Relaxed structures: MgIrZn2

In MgIrZn2, one Mg atom in 9 was replaced by Ag, Cd or Au. All runs used one cell of 36 atoms, in which the atoms and the lattice relaxed.

MgIrZn2 (I-4m2), relaxed in vdW-DF2 (VASP):
{"group": "I-4m2", "cell": {"a": 3.915, "c": 8.411}, "sites": [["Ir", "2d", 0, 0.5, 0.75], ["Mg", "2a", 0, 0, 0], ["Zn", "2b", 0, 0, 0.5], ["Zn", "2c", 0, 0.5, 0.25]]}

Ag substituting for Mg in MgIrZn2 (I-4m2), 1 in 9, relaxed in r2SCAN (VASP):
{"group": "I-4m2", "cell": {"a": 11.301, "c": 8.151}, "sites": [["Ag", "2a", 0, 0, 0], ["Ir", "2d", 0, 0.5, 0.75], ["Ir", "8h", 0.1664, 0.3336, 0.25], ["Ir", "8i", 0, 0.174, 0.7413], ["Mg", "8g", 0.1676, 0.1676, 0.5], ["Mg", "8i", 0, 0.334, 0.0009], ["Zn", "2b", 0, 0, 0.5], ["Zn", "2c", 0, 0.5, 0.25], ["Zn", "8g", 0.1655, 0.1655, 0], ["Zn", "8h", 0.1667, 0.3333, 0.75], ["Zn", "8i", 0, 0.1617, 0.2467], ["Zn", "8i", 0, 0.3324, 0.4956]]}

Ag substituting for Mg in MgIrZn2 (I-4m2), 1 in 9, relaxed in PBEsol (VASP):
{"group": "I-4m2", "cell": {"a": 11.257, "c": 8.131}, "sites": [["Ag", "2a", 0, 0, 0], ["Ir", "2d", 0, 0.5, 0.75], ["Ir", "8h", 0.1664, 0.3336, 0.25], ["Ir", "8i", 0, 0.173, 0.7425], ["Mg", "8g", 0.1676, 0.1676, 0.5], ["Mg", "8i", 0, 0.334, 0.0006], ["Zn", "2b", 0, 0, 0.5], ["Zn", "2c", 0, 0.5, 0.25], ["Zn", "8g", 0.1651, 0.1651, 0], ["Zn", "8h", 0.1669, 0.3331, 0.75], ["Zn", "8i", 0, 0.1622, 0.2464], ["Zn", "8i", 0, 0.3324, 0.4964]]}

Ag substituting for Mg in MgIrZn2 (I-4m2), 1 in 9, relaxed in vdW-DF2 (VASP):
{"group": "I-4m2", "cell": {"a": 11.773, "c": 8.421}, "sites": [["Ag", "2a", 0, 0, 0], ["Ir", "2d", 0, 0.5, 0.75], ["Ir", "8h", 0.1671, 0.3329, 0.25], ["Ir", "8i", 0, 0.1757, 0.7351], ["Mg", "8g", 0.1677, 0.1677, 0.5], ["Mg", "8i", 0, 0.3337, 0.0011], ["Zn", "2b", 0, 0, 0.5], ["Zn", "2c", 0, 0.5, 0.25], ["Zn", "8g", 0.1665, 0.1665, 0], ["Zn", "8h", 0.1662, 0.3338, 0.75], ["Zn", "8i", 0, 0.1616, 0.2463], ["Zn", "8i", 0, 0.3325, 0.4933]]}

Cd substituting for Mg in MgIrZn2 (I-4m2), 1 in 9, relaxed in r2SCAN (VASP):
{"group": "I-4m2", "cell": {"a": 11.31, "c": 8.173}, "sites": [["Cd", "2a", 0, 0, 0], ["Ir", "2d", 0, 0.5, 0.75], ["Ir", "8h", 0.1665, 0.3335, 0.25], ["Ir", "8i", 0, 0.1713, 0.7438], ["Mg", "8g", 0.1669, 0.1669, 0.5], ["Mg", "8i", 0, 0.3338, 0.0005], ["Zn", "2b", 0, 0, 0.5], ["Zn", "2c", 0, 0.5, 0.25], ["Zn", "8g", 0.168, 0.168, 0], ["Zn", "8h", 0.1666, 0.3334, 0.75], ["Zn", "8i", 0, 0.166, 0.2516], ["Zn", "8i", 0, 0.333, 0.4989]]}

Cd substituting for Mg in MgIrZn2 (I-4m2), 1 in 9, relaxed in PBEsol (VASP):
{"group": "I-4m2", "cell": {"a": 11.264, "c": 8.156}, "sites": [["Cd", "2a", 0, 0, 0], ["Ir", "2d", 0, 0.5, 0.75], ["Ir", "8h", 0.1665, 0.3335, 0.25], ["Ir", "8i", 0, 0.1708, 0.7445], ["Mg", "8g", 0.1669, 0.1669, 0.5], ["Mg", "8i", 0, 0.3337, 0.0004], ["Zn", "2b", 0, 0, 0.5], ["Zn", "2c", 0, 0.5, 0.25], ["Zn", "8g", 0.1677, 0.1677, 0], ["Zn", "8h", 0.1667, 0.3333, 0.75], ["Zn", "8i", 0, 0.1659, 0.251], ["Zn", "8i", 0, 0.3331, 0.4988]]}

Cd substituting for Mg in MgIrZn2 (I-4m2), 1 in 9, relaxed in vdW-DF2 (VASP):
{"group": "I-4m2", "cell": {"a": 11.764, "c": 8.465}, "sites": [["Cd", "2a", 0, 0, 0], ["Ir", "2d", 0, 0.5, 0.75], ["Ir", "8h", 0.1668, 0.3332, 0.25], ["Ir", "8i", 0, 0.1725, 0.7395], ["Mg", "8g", 0.1666, 0.1666, 0.5], ["Mg", "8i", 0, 0.3334, 0.0005], ["Zn", "2b", 0, 0, 0.5], ["Zn", "2c", 0, 0.5, 0.25], ["Zn", "8g", 0.1694, 0.1694, 0], ["Zn", "8h", 0.1664, 0.3336, 0.75], ["Zn", "8i", 0, 0.1667, 0.2518], ["Zn", "8i", 0, 0.3335, 0.4984]]}

Au substituting for Mg in MgIrZn2 (I-4m2), 1 in 9, relaxed in r2SCAN (VASP):
{"group": "I-4m2", "cell": {"a": 11.305, "c": 8.156}, "sites": [["Au", "2a", 0, 0, 0], ["Ir", "2d", 0, 0.5, 0.75], ["Ir", "8h", 0.1663, 0.3337, 0.25], ["Ir", "8i", 0, 0.175, 0.7399], ["Mg", "8g", 0.1677, 0.1677, 0.5], ["Mg", "8i", 0, 0.3345, 0.0008], ["Zn", "2b", 0, 0, 0.5], ["Zn", "2c", 0, 0.5, 0.25], ["Zn", "8g", 0.1657, 0.1657, 0], ["Zn", "8h", 0.1668, 0.3332, 0.75], ["Zn", "8i", 0, 0.1615, 0.2464], ["Zn", "8i", 0, 0.332, 0.4948]]}

Au substituting for Mg in MgIrZn2 (I-4m2), 1 in 9, relaxed in PBEsol (VASP):
{"group": "I-4m2", "cell": {"a": 11.259, "c": 8.138}, "sites": [["Au", "2a", 0, 0, 0], ["Ir", "2d", 0, 0.5, 0.75], ["Ir", "8h", 0.1663, 0.3337, 0.25], ["Ir", "8i", 0, 0.1739, 0.7413], ["Mg", "8g", 0.1676, 0.1676, 0.5], ["Mg", "8i", 0, 0.3344, 0.0007], ["Zn", "2b", 0, 0, 0.5], ["Zn", "2c", 0, 0.5, 0.25], ["Zn", "8g", 0.1656, 0.1656, 0], ["Zn", "8h", 0.1669, 0.3331, 0.75], ["Zn", "8i", 0, 0.162, 0.2463], ["Zn", "8i", 0, 0.3321, 0.4959]]}

Au substituting for Mg in MgIrZn2 (I-4m2), 1 in 9, relaxed in vdW-DF2 (VASP):
{"group": "I-4m2", "cell": {"a": 11.775, "c": 8.436}, "sites": [["Au", "2a", 0, 0, 0], ["Ir", "2d", 0, 0.5, 0.75], ["Ir", "8h", 0.1672, 0.3328, 0.25], ["Ir", "8i", 0, 0.1773, 0.732], ["Mg", "8g", 0.1679, 0.1679, 0.5], ["Mg", "8i", 0, 0.3341, 0.0011], ["Zn", "2b", 0, 0, 0.5], ["Zn", "2c", 0, 0.5, 0.25], ["Zn", "8g", 0.1669, 0.1669, 0], ["Zn", "8h", 0.1662, 0.3338, 0.75], ["Zn", "8i", 0, 0.1612, 0.246], ["Zn", "8i", 0, 0.3321, 0.4919]]}
